Relaxed structures: NbWCN

In NbWCN, every Nb atom was replaced by Ti, V or Ru. Each began in the structure of NbWCN, and the atoms and the lattice relaxed within its symmetry.

NbWCN (Pmn21), relaxed in r2SCAN:
{"group": "Pmn2_1", "cell": {"a": 2.927, "b": 5.72, "c": 5.098}, "sites": [["C", "2a", 0, 0.0042, 0.3332], ["N", "2a", 0, 0.4941, 0.3341], ["Nb", "2a", 0, 0.2493, 0.002], ["W", "2a", 0, 0.7533, 0.9973]]}

NbWCN (Pmn21), relaxed in PBEsol:
{"group": "Pmn2_1", "cell": {"a": 2.912, "b": 5.69, "c": 5.068}, "sites": [["C", "2a", 0, 0.0039, 0.3332], ["N", "2a", 0, 0.4946, 0.334], ["Nb", "2a", 0, 0.2498, 0.0016], ["W", "2a", 0, 0.7526, 0.9978]]}

TiWCN (Pmn21), relaxed in PBEsol:
{"group": "Pmn2_1", "cell": {"a": 2.87, "b": 5.545, "c": 5.01}, "sites": [["C", "2a", 0, 0.0068, 0.3309], ["N", "2a", 0, 0.4922, 0.3346], ["Ti", "2a", 0, 0.2518, 0.0003], ["W", "2a", 0, 0.7536, 0.0009]]}

VWCN (Pmn21), relaxed in r2SCAN:
{"group": "Pmn2_1", "cell": {"a": 2.838, "b": 5.499, "c": 4.887}, "sites": [["C", "2a", 0, 0.9995, 0.3334], ["N", "2a", 0, 0.4996, 0.3333], ["V", "2a", 0, 0.2477, 0.0007], ["W", "2a", 0, 0.7512, 0.9993]]}

VWCN (Pmn21), relaxed in PBEsol:
{"group": "Pmn2_1", "cell": {"a": 2.824, "b": 5.477, "c": 4.862}, "sites": [["C", "2a", 0, 0.999, 0.3335], ["N", "2a", 0, 0.5003, 0.3334], ["V", "2a", 0, 0.2485, 0.0005], ["W", "2a", 0, 0.7506, 0.9993]]}

RuWCN (Pmn21), relaxed in r2SCAN:
{"group": "Pmn2_1", "cell": {"a": 2.893, "b": 5.744, "c": 4.937}, "sites": [["C", "2a", 0, 0.009, 0.3539], ["N", "2a", 0, 0.4644, 0.2982], ["Ru", "2a", 0, 0.2108, 0.0108], ["W", "2a", 0, 0.7338, 0.0038]]}

RuWCN (Pmn21), relaxed in PBEsol:
{"group": "Pmn2_1", "cell": {"a": 2.882, "b": 5.711, "c": 4.905}, "sites": [["C", "2a", 0, 0.0076, 0.353], ["N", "2a", 0, 0.4656, 0.2997], ["Ru", "2a", 0, 0.2131, 0.0096], ["W", "2a", 0, 0.734, 0.0044]]}

VWCN (Pmn21), held on the lattice of NbWCN, relaxed in r2SCAN:
{"group": "Pmn2_1", "cell": {"a": 2.927, "b": 5.72, "c": 5.098}, "sites": [["C", "2a", 0, 0.0017, 0.3329], ["N", "2a", 0, 0.4951, 0.3325], ["V", "2a", 0, 0.2463, 0.0019], ["W", "2a", 0, 0.7522, 0.9993]]}

VWCN (Pmn21), held on the lattice of NbWCN, relaxed in PBEsol:
{"group": "Pmn2_1", "cell": {"a": 2.912, "b": 5.69, "c": 5.068}, "sites": [["C", "2a", 0, 0.0012, 0.3329], ["N", "2a", 0, 0.4965, 0.3327], ["V", "2a", 0, 0.2474, 0.0013], ["W", "2a", 0, 0.7515, 0.9997]]}
